Relaxed structures: CoNiV4Se8

Hydrostatic pressure was applied to CoNiV4Se8. The atoms and the lattice relaxed at each pressure.

CoNiV4Se8 (P-1), at 5 GPa, relaxed in r2SCAN (VASP):
{"group": "P-1", "cell": {"a": 6.515, "b": 6.673, "c": 6.704, "alpha": 104.38, "beta": 117.13, "gamma": 104.9}, "sites": [["Co", "1a", 0, 0, 0], ["Ni", "1c", 0, 0.5, 0], ["Se", "2i", 0.2374, 0.1702, 0.4412], ["Se", "2i", 0.2419, 0.6715, 0.4453], ["Se", "2i", 0.2953, 0.8328, 0.0239], ["Se", "2i", 0.298, 0.3266, 0.0224], ["V", "2i", 0.196, 0.471, 0.6837], ["V", "2i", 0.1992, 0.97, 0.6836]]}

CoNiV4Se8 (P-1), at 5 GPa, relaxed in PBEsol (VASP):
{"group": "P-1", "cell": {"a": 6.415, "b": 6.552, "c": 6.639, "alpha": 104.28, "beta": 117.12, "gamma": 104.8}, "sites": [["Co", "1a", 0, 0, 0], ["Ni", "1c", 0, 0.5, 0], ["Se", "2i", 0.2405, 0.17, 0.4381], ["Se", "2i", 0.2445, 0.6715, 0.4429], ["Se", "2i", 0.3009, 0.8346, 0.0267], ["Se", "2i", 0.303, 0.3294, 0.0261], ["V", "2i", 0.1991, 0.4709, 0.6856], ["V", "2i", 0.2011, 0.9721, 0.6853]]}

CoNiV4Se8 (P-1), at 10 GPa, relaxed in r2SCAN (VASP):
{"group": "P-1", "cell": {"a": 6.426, "b": 6.583, "c": 6.633, "alpha": 104.34, "beta": 117.23, "gamma": 104.89}, "sites": [["Co", "1a", 0, 0, 0], ["Ni", "1c", 0, 0.5, 0], ["Se", "2i", 0.2406, 0.1708, 0.4405], ["Se", "2i", 0.2449, 0.672, 0.4446], ["Se", "2i", 0.2973, 0.8335, 0.0256], ["Se", "2i", 0.2997, 0.3278, 0.0243], ["V", "2i", 0.1974, 0.4711, 0.6839], ["V", "2i", 0.2002, 0.9705, 0.6835]]}

CoNiV4Se8 (P-1), at 10 GPa, relaxed in PBEsol (VASP):
{"group": "P-1", "cell": {"a": 6.344, "b": 6.461, "c": 6.575, "alpha": 104.23, "beta": 117.22, "gamma": 104.75}, "sites": [["Co", "1a", 0, 0, 0], ["Ni", "1c", 0, 0.5, 0], ["Se", "2i", 0.2432, 0.1705, 0.4377], ["Se", "2i", 0.2471, 0.6721, 0.4423], ["Se", "2i", 0.3026, 0.8353, 0.0284], ["Se", "2i", 0.3045, 0.3304, 0.0279], ["V", "2i", 0.1997, 0.471, 0.6855], ["V", "2i", 0.2014, 0.9722, 0.6851]]}

CoNiV4Se8 (P-1), at 15 GPa, relaxed in r2SCAN (VASP):
{"group": "P-1", "cell": {"a": 6.355, "b": 6.504, "c": 6.572, "alpha": 104.3, "beta": 117.3, "gamma": 104.86}, "sites": [["Co", "1a", 0, 0, 0], ["Ni", "1c", 0, 0.5, 0], ["Se", "2i", 0.243, 0.1713, 0.4399], ["Se", "2i", 0.2473, 0.6725, 0.444], ["Se", "2i", 0.2988, 0.8341, 0.027], ["Se", "2i", 0.3011, 0.3288, 0.0259], ["V", "2i", 0.1982, 0.4711, 0.684], ["V", "2i", 0.2009, 0.9709, 0.6835]]}

CoNiV4Se8 (P-1), at 15 GPa, relaxed in PBEsol (VASP):
{"group": "P-1", "cell": {"a": 6.285, "b": 6.379, "c": 6.52, "alpha": 104.16, "beta": 117.31, "gamma": 104.69}, "sites": [["Co", "1a", 0, 0, 0], ["Ni", "1c", 0, 0.5, 0], ["Se", "2i", 0.2453, 0.1709, 0.4373], ["Se", "2i", 0.2492, 0.6725, 0.4418], ["Se", "2i", 0.3042, 0.8359, 0.0298], ["Se", "2i", 0.3059, 0.3313, 0.0294], ["V", "2i", 0.1999, 0.471, 0.6854], ["V", "2i", 0.2016, 0.9723, 0.6849]]}
